Relaxed structures: Si5GeP8

Biaxial strain was applied to Si5GeP8 in the (010) plane. Positive strain is tensile. Indices refer to the conventional cell of the ordered crystal (Pm). On the hexagonal axes of the simpler crystal in which Ge and Si aren't told apart, (010) is of the type {0001}. The atoms and the rest of the lattice relaxed, so that the only stress is the imposed one.

Si5GeP8 (Pm), -3% biaxial strain in the (010) plane, relaxed in PBE:
{"group": "Pm", "cell": {"a": 9.319, "b": 3.647, "c": 9.342, "beta": 119.74}, "sites": [["Ge", "1a", 0.2505, 0, 0.8608], ["P", "1a", 0.3416, 0, 0.6733], ["P", "1a", 0.3869, 0, 0.3927], ["P", "1a", 0.6306, 0, 0.9991], ["P", "1a", 0.9929, 0, 0.6012], ["P", "1b", 0.0301, 0.5, 0.2503], ["P", "1b", 0.2016, 0.5, 0.9882], ["P", "1b", 0.6594, 0.5, 0.3204], ["P", "1b", 0.7653, 0.5, 0.7759], ["Si", "1a", 0.1417, 0, 0.4147], ["Si", "1a", 0.6034, 0, 0.737], ["Si", "1b", 0.3996, 0.5, 0.2548], ["Si", "1b", 0.7568, 0.5, 0.1497], ["Si", "1b", 0.8397, 0.5, 0.5819]]}

Si5GeP8 (Pm), -1.5% biaxial strain in the (010) plane, relaxed in PBE:
{"group": "Pm", "cell": {"a": 9.463, "b": 3.623, "c": 9.486, "beta": 119.74}, "sites": [["Ge", "1a", 0.2455, 0, 0.8529], ["P", "1a", 0.3389, 0, 0.668], ["P", "1a", 0.3893, 0, 0.3875], ["P", "1a", 0.6268, 0, 0.0048], ["P", "1a", 0.9892, 0, 0.6026], ["P", "1b", 0.0271, 0.5, 0.2472], ["P", "1b", 0.2065, 0.5, 0.9866], ["P", "1b", 0.6623, 0.5, 0.3258], ["P", "1b", 0.7614, 0.5, 0.7769], ["Si", "1a", 0.1523, 0, 0.4061], ["Si", "1a", 0.6037, 0, 0.7496], ["Si", "1b", 0.402, 0.5, 0.2495], ["Si", "1b", 0.7574, 0.5, 0.1558], ["Si", "1b", 0.8378, 0.5, 0.5867]]}

Si5GeP8 (Pm), +1.5% biaxial strain in the (010) plane, relaxed in PBE:
{"group": "Pm", "cell": {"a": 9.752, "b": 3.59, "c": 9.775, "beta": 119.74}, "sites": [["Ge", "1a", 0.2381, 0, 0.8437], ["P", "1a", 0.3366, 0, 0.6642], ["P", "1a", 0.391, 0, 0.3802], ["P", "1a", 0.6295, 0, 0.0111], ["P", "1a", 0.9824, 0, 0.6063], ["P", "1b", 0.0269, 0.5, 0.2515], ["P", "1b", 0.2149, 0.5, 0.9861], ["P", "1b", 0.665, 0.5, 0.3289], ["P", "1b", 0.7515, 0.5, 0.772], ["Si", "1a", 0.164, 0, 0.4011], ["Si", "1a", 0.6014, 0, 0.7595], ["Si", "1b", 0.406, 0.5, 0.2438], ["Si", "1b", 0.7611, 0.5, 0.1628], ["Si", "1b", 0.8316, 0.5, 0.5889]]}

Si5GeP8 (Pm), +3% biaxial strain in the (010) plane, relaxed in PBE:
{"group": "Pm", "cell": {"a": 9.896, "b": 3.574, "c": 9.92, "beta": 119.74}, "sites": [["Ge", "1a", 0.2347, 0, 0.8401], ["P", "1a", 0.3365, 0, 0.6634], ["P", "1a", 0.3907, 0, 0.3763], ["P", "1a", 0.6322, 0, 0.0139], ["P", "1a", 0.979, 0, 0.6077], ["P", "1b", 0.0276, 0.5, 0.2547], ["P", "1b", 0.2185, 0.5, 0.9859], ["P", "1b", 0.6655, 0.5, 0.3294], ["P", "1b", 0.7472, 0.5, 0.7692], ["Si", "1a", 0.1681, 0, 0.4], ["Si", "1a", 0.6011, 0, 0.7633], ["Si", "1b", 0.4075, 0.5, 0.2415], ["Si", "1b", 0.7632, 0.5, 0.1659], ["Si", "1b", 0.8281, 0.5, 0.5886]]}

Si5GeP8 (Pm), +3% biaxial strain in the (010) plane, other dimensions held, relaxed in PBE:
{"group": "Pm", "cell": {"a": 9.896, "b": 3.606, "c": 9.92, "beta": 119.74}, "sites": [["Ge", "1a", 0.2344, 0, 0.8395], ["P", "1a", 0.3366, 0, 0.6635], ["P", "1a", 0.3899, 0, 0.3749], ["P", "1a", 0.6335, 0, 0.0146], ["P", "1a", 0.9782, 0, 0.608], ["P", "1b", 0.028, 0.5, 0.2562], ["P", "1b", 0.2196, 0.5, 0.9852], ["P", "1b", 0.6655, 0.5, 0.3295], ["P", "1b", 0.746, 0.5, 0.7685], ["Si", "1a", 0.1683, 0, 0.4004], ["Si", "1a", 0.6011, 0, 0.7636], ["Si", "1b", 0.4075, 0.5, 0.2414], ["Si", "1b", 0.7633, 0.5, 0.1662], ["Si", "1b", 0.828, 0.5, 0.5887]]}
